Relaxed structures: GaBPSb

Hydrostatic pressure was applied to GaBPSb. The atoms and the lattice relaxed at each pressure.

GaBPSb (P3m1), relaxed in PBEsol (VASP):
{"group": "P3m1", "cell": {"a": 3.742, "c": 6.268}, "sites": [["B", "1a", 0, 0, 0.0256], ["Ga", "1b", "1/3", "2/3", 0.4804], ["P", "1a", 0, 0, 0.3417], ["Sb", "1b", "1/3", "2/3", 0.9003]]}

GaBPSb (P3m1), at 1.5 GPa, relaxed in PBEsol (VASP):
{"group": "P3m1", "cell": {"a": 3.721, "c": 6.237}, "sites": [["B", "1a", 0, 0, 0.0253], ["Ga", "1b", "1/3", "2/3", 0.4809], ["P", "1a", 0, 0, 0.3418], ["Sb", "1b", "1/3", "2/3", 0.9001]]}

GaBPSb (P3m1), at 1.5 GPa, relaxed in r2SCAN (VASP):
{"group": "P3m1", "cell": {"a": 3.736, "c": 6.261}, "sites": [["B", "1a", 0, 0, 0.0258], ["Ga", "1b", "1/3", "2/3", 0.4805], ["P", "1a", 0, 0, 0.3421], ["Sb", "1b", "1/3", "2/3", 0.8996]]}

GaBPSb (P3m1), at 3 GPa, relaxed in PBEsol (VASP):
{"group": "P3m1", "cell": {"a": 3.702, "c": 6.209}, "sites": [["B", "1a", 0, 0, 0.0251], ["Ga", "1b", "1/3", "2/3", 0.4813], ["P", "1a", 0, 0, 0.3418], ["Sb", "1b", "1/3", "2/3", 0.8998]]}

GaBPSb (P3m1), at 3 GPa, relaxed in r2SCAN (VASP):
{"group": "P3m1", "cell": {"a": 3.718, "c": 6.233}, "sites": [["B", "1a", 0, 0, 0.0256], ["Ga", "1b", "1/3", "2/3", 0.4807], ["P", "1a", 0, 0, 0.3422], ["Sb", "1b", "1/3", "2/3", 0.8994]]}

GaBPSb (P3m1), at 6 GPa, relaxed in PBEsol (VASP):
{"group": "P3m1", "cell": {"a": 3.667, "c": 6.158}, "sites": [["B", "1a", 0, 0, 0.0247], ["Ga", "1b", "1/3", "2/3", 0.482], ["P", "1a", 0, 0, 0.3418], ["Sb", "1b", "1/3", "2/3", 0.8994]]}

GaBPSb (P3m1), at 6 GPa, relaxed in r2SCAN (VASP):
{"group": "P3m1", "cell": {"a": 3.684, "c": 6.181}, "sites": [["B", "1a", 0, 0, 0.0252], ["Ga", "1b", "1/3", "2/3", 0.4815], ["P", "1a", 0, 0, 0.3422], ["Sb", "1b", "1/3", "2/3", 0.8991]]}
